Relaxed structures: Ta3V3B8

Biaxial strain was applied to Ta3V3B8 in the (001) plane. Positive strain is tensile. Indices refer to the conventional cell of the ordered crystal (Cm). The atoms and the rest of the lattice relaxed, so that the only stress is the imposed one.

Ta3V3B8 (Cm), relaxed in PBEsol (VASP):
{"group": "Cm", "cell": {"a": 13.976, "b": 3.046, "c": 6.307, "beta": 103.03}, "sites": [["B", "2a", 0.0665, 0, 0.7921], ["B", "2a", 0.0669, 0, 0.2747], ["B", "2a", 0.1347, 0.5, 0.8221], ["B", "2a", 0.1353, 0.5, 0.313], ["B", "2a", 0.3671, 0, 0.6871], ["B", "2a", 0.3673, 0, 0.1802], ["B", "2a", 0.437, 0.5, 0.7265], ["B", "2a", 0.4373, 0.5, 0.2105], ["Ta", "2a", 0.0017, 0.5, 0.5008], ["Ta", "2a", 0.3095, 0.5, 0.905], ["Ta", "2a", 0.3104, 0.5, 0.4051], ["V", "2a", 0.0011, 0.5, 0.0006], ["V", "2a", 0.1821, 0, 0.5909], ["V", "2a", 0.183, 0, 0.0914]]}

Ta3V3B8 (Cm), -1.2% biaxial strain in the (001) plane, relaxed in r2SCAN (VASP):
{"group": "Cm", "cell": {"a": 13.849, "b": 3.019, "c": 6.393, "beta": 102.92}, "sites": [["B", "2a", 0.0664, 0, 0.7921], ["B", "2a", 0.067, 0, 0.2748], ["B", "2a", 0.1349, 0.5, 0.8217], ["B", "2a", 0.1356, 0.5, 0.3128], ["B", "2a", 0.3665, 0, 0.6869], ["B", "2a", 0.3671, 0, 0.1805], ["B", "2a", 0.4368, 0.5, 0.7261], ["B", "2a", 0.4373, 0.5, 0.2106], ["Ta", "2a", 0.0018, 0.5, 0.5008], ["Ta", "2a", 0.31, 0.5, 0.9059], ["Ta", "2a", 0.3105, 0.5, 0.4058], ["V", "2a", 0.0012, 0.5, 0.0007], ["V", "2a", 0.1822, 0, 0.5905], ["V", "2a", 0.1826, 0, 0.0908]]}

Ta3V3B8 (Cm), -1.2% biaxial strain in the (001) plane, relaxed in PBEsol (VASP):
{"group": "Cm", "cell": {"a": 13.809, "b": 3.009, "c": 6.354, "beta": 102.88}, "sites": [["B", "2a", 0.0627, 0, 0.7897], ["B", "2a", 0.0632, 0, 0.2737], ["B", "2a", 0.1331, 0.5, 0.8197], ["B", "2a", 0.1337, 0.5, 0.3132], ["B", "2a", 0.3644, 0, 0.6873], ["B", "2a", 0.3651, 0, 0.178], ["B", "2a", 0.433, 0.5, 0.7254], ["B", "2a", 0.4335, 0.5, 0.2077], ["Ta", "2a", 0.1895, 0, 0.5942], ["Ta", "2a", 0.1902, 0, 0.0942], ["Ta", "2a", 0.4981, 0, 0.4992], ["V", "2a", 0.3171, 0.5, 0.9091], ["V", "2a", 0.3178, 0.5, 0.4094], ["V", "2a", 0.4987, 0, 0.9993]]}

Ta3V3B8 (Cm), -2.4% biaxial strain in the (001) plane, relaxed in r2SCAN (VASP):
{"group": "Cm", "cell": {"a": 13.681, "b": 2.982, "c": 6.443, "beta": 102.77}, "sites": [["B", "2a", 0.0627, 0, 0.7896], ["B", "2a", 0.0634, 0, 0.2741], ["B", "2a", 0.1334, 0.5, 0.8195], ["B", "2a", 0.1342, 0.5, 0.3134], ["B", "2a", 0.3642, 0, 0.6874], ["B", "2a", 0.365, 0, 0.1784], ["B", "2a", 0.4329, 0.5, 0.7253], ["B", "2a", 0.4336, 0.5, 0.2077], ["Ta", "2a", 0.1892, 0, 0.5937], ["Ta", "2a", 0.1896, 0, 0.0933], ["Ta", "2a", 0.4979, 0, 0.4991], ["V", "2a", 0.3174, 0.5, 0.9096], ["V", "2a", 0.3178, 0.5, 0.4095], ["V", "2a", 0.4986, 0, 0.9993]]}

Ta3V3B8 (Cm), -2.4% biaxial strain in the (001) plane, relaxed in PBEsol (VASP):
{"group": "Cm", "cell": {"a": 13.641, "b": 2.973, "c": 6.406, "beta": 102.74}, "sites": [["B", "2a", 0.0627, 0, 0.7898], ["B", "2a", 0.0634, 0, 0.2738], ["B", "2a", 0.1336, 0.5, 0.8197], ["B", "2a", 0.1344, 0.5, 0.3135], ["B", "2a", 0.364, 0, 0.6875], ["B", "2a", 0.3649, 0, 0.1782], ["B", "2a", 0.4329, 0.5, 0.7256], ["B", "2a", 0.4335, 0.5, 0.2075], ["Ta", "2a", 0.1893, 0, 0.5937], ["Ta", "2a", 0.1899, 0, 0.0934], ["Ta", "2a", 0.4979, 0, 0.4991], ["V", "2a", 0.3172, 0.5, 0.9095], ["V", "2a", 0.3177, 0.5, 0.4094], ["V", "2a", 0.4986, 0, 0.9993]]}

Ta3V3B8 (Cm), -3.6% biaxial strain in the (001) plane, relaxed in r2SCAN (VASP):
{"group": "Cm", "cell": {"a": 13.513, "b": 2.945, "c": 6.5, "beta": 102.65}, "sites": [["B", "2a", 0.0627, 0, 0.7898], ["B", "2a", 0.0636, 0, 0.2745], ["B", "2a", 0.134, 0.5, 0.8195], ["B", "2a", 0.135, 0.5, 0.314], ["B", "2a", 0.3638, 0, 0.6874], ["B", "2a", 0.3647, 0, 0.1785], ["B", "2a", 0.4329, 0.5, 0.7254], ["B", "2a", 0.4337, 0.5, 0.2075], ["Ta", "2a", 0.189, 0, 0.5933], ["Ta", "2a", 0.1893, 0, 0.0926], ["Ta", "2a", 0.4977, 0, 0.499], ["V", "2a", 0.3176, 0.5, 0.91], ["V", "2a", 0.3177, 0.5, 0.4091], ["V", "2a", 0.4984, 0, 0.9993]]}

Ta3V3B8 (Cm), -3.6% biaxial strain in the (001) plane, relaxed in PBEsol (VASP):
{"group": "Cm", "cell": {"a": 13.473, "b": 2.936, "c": 6.464, "beta": 102.62}, "sites": [["B", "2a", 0.0664, 0, 0.7927], ["B", "2a", 0.0672, 0, 0.2744], ["B", "2a", 0.1353, 0.5, 0.8217], ["B", "2a", 0.1363, 0.5, 0.3124], ["B", "2a", 0.3648, 0, 0.6859], ["B", "2a", 0.3658, 0, 0.1803], ["B", "2a", 0.4364, 0.5, 0.7258], ["B", "2a", 0.4372, 0.5, 0.21], ["Ta", "2a", 0.0023, 0.5, 0.501], ["Ta", "2a", 0.3105, 0.5, 0.9074], ["Ta", "2a", 0.311, 0.5, 0.4068], ["V", "2a", 0.0017, 0.5, 0.0008], ["V", "2a", 0.1823, 0, 0.5908], ["V", "2a", 0.1827, 0, 0.0901]]}

Ta3V3B8 (Cm), -3.6% biaxial strain in the (001) plane, other dimensions held, relaxed in r2SCAN (VASP):
{"group": "Cm", "cell": {"a": 13.513, "b": 2.945, "c": 6.336, "beta": 102.62}, "sites": [["B", "2a", 0.0626, 0, 0.7902], ["B", "2a", 0.0633, 0, 0.2735], ["B", "2a", 0.1333, 0.5, 0.8196], ["B", "2a", 0.1342, 0.5, 0.3131], ["B", "2a", 0.364, 0, 0.6877], ["B", "2a", 0.365, 0, 0.1783], ["B", "2a", 0.4329, 0.5, 0.7259], ["B", "2a", 0.4336, 0.5, 0.2071], ["Ta", "2a", 0.1895, 0, 0.5936], ["Ta", "2a", 0.1901, 0, 0.0934], ["Ta", "2a", 0.498, 0, 0.4992], ["V", "2a", 0.3172, 0.5, 0.9096], ["V", "2a", 0.3177, 0.5, 0.4096], ["V", "2a", 0.4986, 0, 0.9994]]}

Ta3V3B8 (Cm), -3.6% biaxial strain in the (001) plane, other dimensions held, relaxed in PBEsol (VASP):
{"group": "Cm", "cell": {"a": 13.473, "b": 2.936, "c": 6.296, "beta": 102.58}, "sites": [["B", "2a", 0.0665, 0, 0.7931], ["B", "2a", 0.0672, 0, 0.2738], ["B", "2a", 0.1351, 0.5, 0.8219], ["B", "2a", 0.1361, 0.5, 0.3122], ["B", "2a", 0.3657, 0, 0.6868], ["B", "2a", 0.3665, 0, 0.1802], ["B", "2a", 0.4367, 0.5, 0.7269], ["B", "2a", 0.4374, 0.5, 0.2096], ["Ta", "2a", 0.0021, 0.5, 0.5009], ["Ta", "2a", 0.3096, 0.5, 0.9065], ["Ta", "2a", 0.3105, 0.5, 0.4064], ["V", "2a", 0.0014, 0.5, 0.0006], ["V", "2a", 0.1823, 0, 0.5905], ["V", "2a", 0.1831, 0, 0.0905]]}
